Relaxed structures: Sc2TiVO6

The amount of Hf in Sc2TiVO6 was varied, by putting it in place of one Sc atom (site 2 of 2) in cells of 40 and 20 atoms. In each cell the atoms and the lattice relaxed.

Sc2TiVO6 (R3), spin-polarized, not the ground state, relaxed in r2SCANh:
{"group": "R3", "cell": {"a": 5.208, "c": 13.996}, "sites": [["O", "9b", 0.0366, 0.3403, 0.269], ["O", "9b", 0.0454, 0.6733, 0.7735], ["Sc", "3a", 0, 0, 0.4951], ["Sc", "3a", 0, 0, 0.9991], ["Ti", "3a", 0, 0, 0.2052], ["V", "3a", 0, 0, 0.7018]]}

Hf substituting for Sc (site 2 of 2) in Sc2TiVO6 (R3), 12.5% Hf, spin-polarized, not the ground state, relaxed in r2SCAN:
{"group": "R3", "cell": {"a": 10.437, "c": 14.076}, "sites": [["Hf", "3a", 0, 0, 0.5026], ["O", "9b", 0.0177, 0.3457, 0.7304], ["O", "9b", 0.0193, 0.8477, 0.7303], ["O", "9b", 0.0216, 0.1848, 0.2269], ["O", "9b", 0.0227, 0.6845, 0.2269], ["O", "9b", 0.15, 0.0062, 0.8933], ["O", "9b", 0.155, 0.6745, 0.7299], ["O", "9b", 0.1583, 0.1468, 0.397], ["O", "9b", 0.1645, 0.4827, 0.2277], ["Sc", "3a", 0, 0, 0.0007], ["Sc", "9b", 0.0004, 0.5009, 0.0015], ["Sc", "9b", 0.0018, 0.501, 0.5046], ["Ti", "3a", 0, 0, 0.7954], ["Ti", "9b", 0.0055, 0.5025, 0.7952], ["V", "3a", 0, 0, 0.2957], ["V", "9b", 0.1664, 0.8321, 0.633]]}

Hf substituting for Sc (site 2 of 2) in Sc2TiVO6 (R3), 12.5% Hf, spin-polarized, not the ground state, relaxed in PBEsol:
{"group": "R3", "cell": {"a": 10.35, "c": 13.975}, "sites": [["Hf", "3a", 0, 0, 0.504], ["O", "9b", 0.0213, 0.3473, 0.7292], ["O", "9b", 0.0216, 0.8477, 0.7288], ["O", "9b", 0.0217, 0.1804, 0.2272], ["O", "9b", 0.0232, 0.6814, 0.2274], ["O", "9b", 0.1521, 0.6743, 0.7284], ["O", "9b", 0.1538, 0.0103, 0.8935], ["O", "9b", 0.1586, 0.1446, 0.3973], ["O", "9b", 0.1598, 0.4807, 0.228], ["Sc", "3a", 0, 0, 0.9993], ["Sc", "9b", 0.0004, 0.5006, 0.0018], ["Sc", "9b", 0.0023, 0.5013, 0.5044], ["Ti", "3a", 0, 0, 0.7953], ["Ti", "9b", 0.0066, 0.5032, 0.796], ["V", "3a", 0, 0, 0.2983], ["V", "9b", 0.1661, 0.8314, 0.6338]]}

Hf substituting for Sc (site 2 of 2) in Sc2TiVO6 (R3), 12.5% Hf, spin-polarized, not the ground state, relaxed in r2SCANh:
{"group": "R3", "cell": {"a": 10.437, "c": 14.065}, "sites": [["Hf", "3a", 0, 0, 0.5019], ["O", "9b", 0.0161, 0.3449, 0.7314], ["O", "9b", 0.0176, 0.8479, 0.7312], ["O", "9b", 0.0214, 0.1872, 0.2267], ["O", "9b", 0.0228, 0.6867, 0.2264], ["O", "9b", 0.1474, 0.0039, 0.8931], ["O", "9b", 0.1547, 0.6735, 0.7305], ["O", "9b", 0.1596, 0.1476, 0.3973], ["O", "9b", 0.1667, 0.4825, 0.2274], ["Sc", "3a", 0, 0, 0.0006], ["Sc", "9b", 0.0008, 0.5009, 0.0014], ["Sc", "9b", 0.002, 0.5009, 0.5043], ["Ti", "3a", 0, 0, 0.7952], ["Ti", "9b", 0.006, 0.5029, 0.7953], ["V", "3a", 0, 0, 0.295], ["V", "9b", 0.1663, 0.8325, 0.6322]]}

Hf substituting for Sc (site 2 of 2) in Sc2TiVO6 (R3), 25% Hf, spin-polarized, not the ground state, relaxed in r2SCAN:
20
Lattice="-5.2303 0 0 2.6152 -4.5296 0 0 3.0197 9.4278" pbc="T T T"
Sc 0 0 0.059
O 1.707 -2.855 0.897
O -0.996 -1.623 0.897
O -3.326 -0.051 0.897
Ti 0 -3.02 1.829
Sc -2.615 -1.51 2.407
O -1.539 -3.055 3.196
O 0.739 -1.669 3.196
O -1.815 0.195 3.196
V 0 0 4.18
Sc 0 -3.02 4.705
O -0.851 -1.337 5.619
O -3.647 -0.069 5.619
O -0.732 1.406 5.619
Ti -2.615 -1.51 6.521
Hf 0 0 7.106
O 1.056 -1.518 7.945
O -1.843 -0.156 7.945
O -4.444 1.674 7.945
V -2.615 1.51 8.97

Hf substituting for Sc (site 2 of 2) in Sc2TiVO6 (R3), 25% Hf, spin-polarized, not the ground state, relaxed in PBEsol (doubtful):
20
Lattice="-5.1823 0 0 2.5912 -4.488 0 0 2.992 9.3507" pbc="T T T"
Sc 0 0 0.04
O 1.689 -2.798 0.877
O -1.013 -1.627 0.877
O -3.267 -0.064 0.877
Ti 0 -2.992 1.81
Sc -2.591 -1.496 2.405
O -1.543 -3.07 3.177
O 0.704 -1.617 3.177
O -1.752 0.199 3.177
V 0 0 4.185
Sc 0 -2.992 4.654
O -0.876 -1.313 5.56
O -3.607 -0.102 5.56
O -0.699 1.415 5.56
Ti -2.591 -1.496 6.492
Hf 0 0 7.034
O 1.036 -1.547 7.882
O -1.858 -0.124 7.882
O -4.361 1.671 7.882
V -2.591 1.496 8.914
